Relaxed structures: PtMoSe3Te

In PtMoSe3Te, one Te atom in 4 was replaced by As, I or Bi. All runs used one cell of 24 atoms, in which the atoms and the lattice relaxed.

PtMoSe3Te (P3m1), relaxed in rev-vdW-DF2 (VASP):
{"group": "P3m1", "cell": {"a": 3.477, "c": 12.808}, "sites": [["Mo", "1c", "2/3", "1/3", 0.7639], ["Pt", "1b", "1/3", "2/3", 0.2418], ["Se", "1b", "1/3", "2/3", 0.8888], ["Se", "1c", "2/3", "1/3", 0.1196], ["Se", "1c", "2/3", "1/3", 0.3669], ["Te", "1b", "1/3", "2/3", 0.6189]]}

As substituting for Te in PtMoSe3Te (P3m1), 1 in 4, relaxed in rev-vdW-DF2 (VASP):
{"group": "P3m1", "cell": {"a": 6.948, "c": 12.4}, "sites": [["As", "1a", 0, 0, 0.3778], ["Mo", "1c", "2/3", "1/3", 0.2434], ["Mo", "3d", 0.1632, 0.3263, 0.2432], ["Pt", "1a", 0, 0, 0.7533], ["Pt", "3d", 0.0028, 0.5014, 0.7495], ["Se", "1a", 0, 0, 0.1117], ["Se", "1c", "2/3", "1/3", 0.6262], ["Se", "1c", "2/3", "1/3", 0.8786], ["Se", "3d", 0.1628, 0.3255, 0.6236], ["Se", "3d", 0.1677, 0.3354, 0.8798], ["Se", "3d", 0.5004, 0.0007, 0.1157], ["Te", "3d", 0.0011, 0.5006, 0.3913]]}

I substituting for Te in PtMoSe3Te (P3m1), 1 in 4, relaxed in rev-vdW-DF2 (VASP):
{"group": "P3m1", "cell": {"a": 6.947, "c": 12.781}, "sites": [["I", "1a", 0, 0, 0.3875], ["Mo", "1c", "2/3", "1/3", 0.2377], ["Mo", "3d", 0.1668, 0.3336, 0.239], ["Pt", "1a", 0, 0, 0.755], ["Pt", "3d", 0.5018, 0.0036, 0.7548], ["Se", "1a", 0, 0, 0.1131], ["Se", "1c", "2/3", "1/3", 0.6291], ["Se", "1c", "2/3", "1/3", 0.88], ["Se", "3d", 0.0025, 0.5013, 0.1125], ["Se", "3d", 0.1669, 0.3338, 0.8783], ["Se", "3d", 0.1669, 0.3339, 0.6298], ["Te", "3d", 0.5005, 0.0009, 0.3848]]}

Bi substituting for Te in PtMoSe3Te (P3m1), 1 in 4, relaxed in rev-vdW-DF2 (VASP):
{"group": "P3m1", "cell": {"a": 7.006, "c": 12.437}, "sites": [["Bi", "1a", 0, 0, 0.4015], ["Mo", "1c", "2/3", "1/3", 0.2386], ["Mo", "3d", 0.1675, 0.3351, 0.2378], ["Pt", "1a", 0, 0, 0.7519], ["Pt", "3d", 0.5014, 0.0029, 0.753], ["Se", "1a", 0, 0, 0.1148], ["Se", "1c", "2/3", "1/3", 0.6283], ["Se", "1c", "2/3", "1/3", 0.8816], ["Se", "3d", 0.1668, 0.3337, 0.8788], ["Se", "3d", 0.167, 0.334, 0.6279], ["Se", "3d", 0.5002, 0.0004, 0.1112], ["Te", "3d", 0.0005, 0.5003, 0.3859]]}
